Relaxed structures: Ru5Cu2Al7

Biaxial strain was applied to Ru5Cu2Al7 in the (001) plane. Positive strain is tensile. The atoms and the rest of the lattice relaxed, so that the only stress is the imposed one.

Ru5Cu2Al7 (P4/mmm), +0.8% biaxial strain in the (001) plane, relaxed in r2SCAN (VASP):
{"group": "P4/mmm", "cell": {"a": 3.046, "c": 20.092}, "sites": [["Al", "1a", 0, 0, 0], ["Al", "2g", 0, 0, 0.1453], ["Al", "2g", 0, 0, 0.2855], ["Al", "2g", 0, 0, 0.4316], ["Cu", "2h", 0.5, 0.5, 0.3599], ["Ru", "1d", 0.5, 0.5, 0.5], ["Ru", "2h", 0.5, 0.5, 0.0732], ["Ru", "2h", 0.5, 0.5, 0.2208]]}

Ru5Cu2Al7 (P4/mmm), +0.8% biaxial strain in the (001) plane, relaxed in PBEsol (VASP):
{"group": "P4/mmm", "cell": {"a": 3.042, "c": 20.025}, "sites": [["Al", "1a", 0, 0, 0], ["Al", "2g", 0, 0, 0.1453], ["Al", "2g", 0, 0, 0.2857], ["Al", "2g", 0, 0, 0.4315], ["Cu", "2h", 0.5, 0.5, 0.3598], ["Ru", "1d", 0.5, 0.5, 0.5], ["Ru", "2h", 0.5, 0.5, 0.0731], ["Ru", "2h", 0.5, 0.5, 0.2206]]}

Ru5Cu2Al7 (P4/mmm), +1.6% biaxial strain in the (001) plane, relaxed in r2SCAN (VASP):
{"group": "P4/mmm", "cell": {"a": 3.07, "c": 19.981}, "sites": [["Al", "1a", 0, 0, 0], ["Al", "2g", 0, 0, 0.1451], ["Al", "2g", 0, 0, 0.2853], ["Al", "2g", 0, 0, 0.4316], ["Cu", "2h", 0.5, 0.5, 0.3598], ["Ru", "1d", 0.5, 0.5, 0.5], ["Ru", "2h", 0.5, 0.5, 0.0732], ["Ru", "2h", 0.5, 0.5, 0.2209]]}

Ru5Cu2Al7 (P4/mmm), +1.6% biaxial strain in the (001) plane, relaxed in PBEsol (VASP):
{"group": "P4/mmm", "cell": {"a": 3.066, "c": 19.908}, "sites": [["Al", "1a", 0, 0, 0], ["Al", "2g", 0, 0, 0.1451], ["Al", "2g", 0, 0, 0.2855], ["Al", "2g", 0, 0, 0.4315], ["Cu", "2h", 0.5, 0.5, 0.3598], ["Ru", "1d", 0.5, 0.5, 0.5], ["Ru", "2h", 0.5, 0.5, 0.073], ["Ru", "2h", 0.5, 0.5, 0.2206]]}

Ru5Cu2Al7 (P4/mmm), +2.4% biaxial strain in the (001) plane, relaxed in r2SCAN (VASP):
{"group": "P4/mmm", "cell": {"a": 3.094, "c": 19.877}, "sites": [["Al", "1a", 0, 0, 0], ["Al", "2g", 0, 0, 0.1448], ["Al", "2g", 0, 0, 0.2852], ["Al", "2g", 0, 0, 0.4316], ["Cu", "2h", 0.5, 0.5, 0.3598], ["Ru", "1d", 0.5, 0.5, 0.5], ["Ru", "2h", 0.5, 0.5, 0.0731], ["Ru", "2h", 0.5, 0.5, 0.2209]]}

Ru5Cu2Al7 (P4/mmm), +2.4% biaxial strain in the (001) plane, relaxed in PBEsol (VASP):
{"group": "P4/mmm", "cell": {"a": 3.09, "c": 19.798}, "sites": [["Al", "1a", 0, 0, 0], ["Al", "2g", 0, 0, 0.1449], ["Al", "2g", 0, 0, 0.2854], ["Al", "2g", 0, 0, 0.4315], ["Cu", "2h", 0.5, 0.5, 0.3598], ["Ru", "1d", 0.5, 0.5, 0.5], ["Ru", "2h", 0.5, 0.5, 0.073], ["Ru", "2h", 0.5, 0.5, 0.2207]]}

Ru5Cu2Al7 (P4/mmm), +2.4% biaxial strain in the (001) plane, other dimensions held, relaxed in r2SCAN (VASP):
{"group": "P4/mmm", "cell": {"a": 3.094, "c": 20.212}, "sites": [["Al", "1a", 0, 0, 0], ["Al", "2g", 0, 0, 0.1446], ["Al", "2g", 0, 0, 0.2843], ["Al", "2g", 0, 0, 0.432], ["Cu", "2h", 0.5, 0.5, 0.3596], ["Ru", "1d", 0.5, 0.5, 0.5], ["Ru", "2h", 0.5, 0.5, 0.073], ["Ru", "2h", 0.5, 0.5, 0.2205]]}

Ru5Cu2Al7 (P4/mmm), +2.4% biaxial strain in the (001) plane, other dimensions held, relaxed in PBEsol (VASP):
{"group": "P4/mmm", "cell": {"a": 3.09, "c": 20.156}, "sites": [["Al", "1a", 0, 0, 0], ["Al", "2g", 0, 0, 0.1447], ["Al", "2g", 0, 0, 0.2845], ["Al", "2g", 0, 0, 0.4318], ["Cu", "2h", 0.5, 0.5, 0.3595], ["Ru", "1d", 0.5, 0.5, 0.5], ["Ru", "2h", 0.5, 0.5, 0.0729], ["Ru", "2h", 0.5, 0.5, 0.2203]]}
